Relaxed structures: BiSi2TaO8

Films of BiSi2TaO8 with (100) faces were cut to different thicknesses. Each has the bulk's composition, and bare surfaces. The in-plane lattice was held at the bulk's, and all atoms relaxed.

The (100) surface of BiSi2TaO8 (I-4m2), 3.4 Å film, relaxed in PBE (Quantum ESPRESSO):
12
Lattice="6.8672 0 0 0 6.0118 0 0 0 15.7057" pbc="T T F"
O 3.434 5.063 6.556
O 0 5.677 6.636
Si 3.434 0.056 7.853
O 2.031 0.982 7.853
O 4.837 0.982 7.853
Ta 0 1.134 7.853
O 1.155 3.325 7.853
Bi 3.434 3.33 7.853
O 5.712 3.325 7.853
Si 0 4.464 7.853
O 0 5.677 9.07
O 3.434 5.063 9.15

The (100) surface of BiSi2TaO8 (I-4m2), 6.9 Å film, relaxed in PBE (Quantum ESPRESSO):
24
Lattice="6.8672 0 0 0 6.0118 0 0 0 19.1397" pbc="T T F"
O 3.434 5.107 6.62
O 0 5.845 6.772
Bi 3.434 3.118 7.602
O 1.139 3.314 7.715
O 5.728 3.314 7.715
Si 0 4.527 7.793
Si 3.434 0.047 7.91
O 2.07 0.981 8.026
O 4.798 0.981 8.026
Ta 0 1.377 8.055
O 0 5.556 9.118
O 3.434 4.908 9.178
O 0 1.902 9.962
O 3.434 2.551 10.021
O 1.364 3.987 11.114
O 5.503 3.987 11.114
Ta 3.434 4.383 11.085
Si 0 3.053 11.23
Si 3.434 1.521 11.347
O 2.295 0.308 11.425
O 4.573 0.308 11.425
Bi 0 0.112 11.538
O 3.434 2.839 12.368
O 0 2.101 12.52

The (100) surface of BiSi2TaO8 (I-4m2), 10.3 Å film, relaxed in PBE (Quantum ESPRESSO):
36
Lattice="6.8672 0 0 0 6.0118 0 0 0 22.5737" pbc="T T F"
O 3.434 5.155 6.727
O 0 5.929 6.668
O 1.132 3.309 7.535
O 5.735 3.309 7.535
Si 0 4.533 7.609
Bi 3.434 3.183 7.733
Si 3.434 0.085 8.026
Ta 0 1.411 8.004
O 2.056 1.017 8.108
O 4.812 1.017 8.108
O 0 5.475 8.978
O 3.434 4.955 9.289
O 0 1.984 9.935
O 3.434 2.649 10.115
O 2.274 0.312 11.287
O 4.593 0.312 11.287
Si 3.434 1.48 11.287
Si 0 2.945 11.287
O 1.334 3.911 11.287
O 5.533 3.911 11.287
Ta 3.434 4.45 11.287
Bi 0 5.879 11.287
O 3.434 2.649 12.459
O 0 1.984 12.639
O 3.434 4.955 13.285
O 0 5.475 13.596
Si 3.434 0.085 14.547
O 2.056 1.017 14.465
O 4.812 1.017 14.465
Ta 0 1.411 14.57
Bi 3.434 3.183 14.841
O 1.132 3.309 15.039
O 5.735 3.309 15.039
Si 0 4.533 14.965
O 3.434 5.155 15.847
O 0 5.929 15.906
